Ca2ZnNSb (P21/m)

This crystal was built from Sr2ZnNSb (P21/m) by replacing Sr by Ca.

How was it computed?
PBEsol: plane-wave DFT (VASP), gave the structure
HSE06: hybrid DFT (VASP), at the PBEsol geometry
SevenNet-0: machine-learned potential, relaxed for itself
MGGAC: meta-GGA DFT (VASP), at the PBEsol geometry

Computing times, on virtual CPUs of a shared Intel Xeon server
Method | k-points | One run
PBEsol (VASP) | 5×8×4 | 4.6 min on 2 CPUs
MGGAC (VASP) | 5×8×4 | 6.1 min on 4 CPUs
N12-SX (VASP) | 3×4×2 | 6.3 min on 16 CPUs
HSE06 (VASP) | 3×4×2 | 6.6 min on 16 CPUs
SevenNet-0 | n/a | under 1 s on 1 CPU
One run is the wall time to compute the 10-atom cell from scratch, at fixed geometry with those k-points, plus any analysis of its bands, orbitals and charges, which differs between methods.

Spin-orbit coupling is left out of the properties listed below, though the crystal holds Sb. MGGAC is a meta-GGA whose exchange comes from a model hole and depends on the kinetic energy density alone.

Where are the atoms?
data_Ca2ZnNSb
_symmetry_space_group_name_H-M 'P21/m'
_symmetry_Int_Tables_number 11
_cell_length_a 6.852
_cell_length_b 3.993
_cell_length_c 8.185
_cell_angle_alpha 90
_cell_angle_beta 107.96
_cell_angle_gamma 90
loop_
_atom_site_label
_atom_site_fract_x
_atom_site_fract_y
_atom_site_fract_z
N1 0.1597 0.25 0.167
Zn1 0.4503 0.25 0.2412
Ca1 0.1834 0.75 0.3629
Ca2 0.8149 0.25 0.0321
Sb1 0.3055 0.25 0.695

Zn has 1 N at 1.89 and 2 Sb at 2.55 Å.

What does the calculation predict?
Band gap (eV): PBEsol gives 0.11, HSE06 gives 0.82, MGGAC gives 0.70
Formation energy (eV/atom): PBEsol gives −0.824, SevenNet-0 gives −0.796
Volume per atom (Å³): PBEsol gives 21.31, SevenNet-0 gives 22.26
Bulk modulus (GPa): SevenNet-0 gives 43
Harmonic-mean electron mass (m_e): MGGAC gives 0.672
Harmonic-mean hole mass (m_e): MGGAC gives 0.25

PBEsol in the program GPAW has no result, as it didn't converge within the allowed steps. r2SCAN in the program GPAW has no result, as it didn't converge within the allowed steps.

What is known of its stability?
At 0 K, SevenNet-0 finds no imaginary vibration in a supercell of 20 atoms.